Relaxed structures: La3AlN

In La3AlN, every N atom was replaced by C or P. Each began in the structure of La3AlN, and the atoms and the lattice relaxed within its symmetry.

La3AlP (Pm-3m), unstable to distortion according to a learned potential, relaxed in PBEsol (VASP):
{"group": "Pm-3m", "cell": {"a": 5.507}, "sites": [["Al", "1a", 0, 0, 0], ["La", "3c", 0, 0.5, 0.5], ["P", "1b", 0.5, 0.5, 0.5]]}
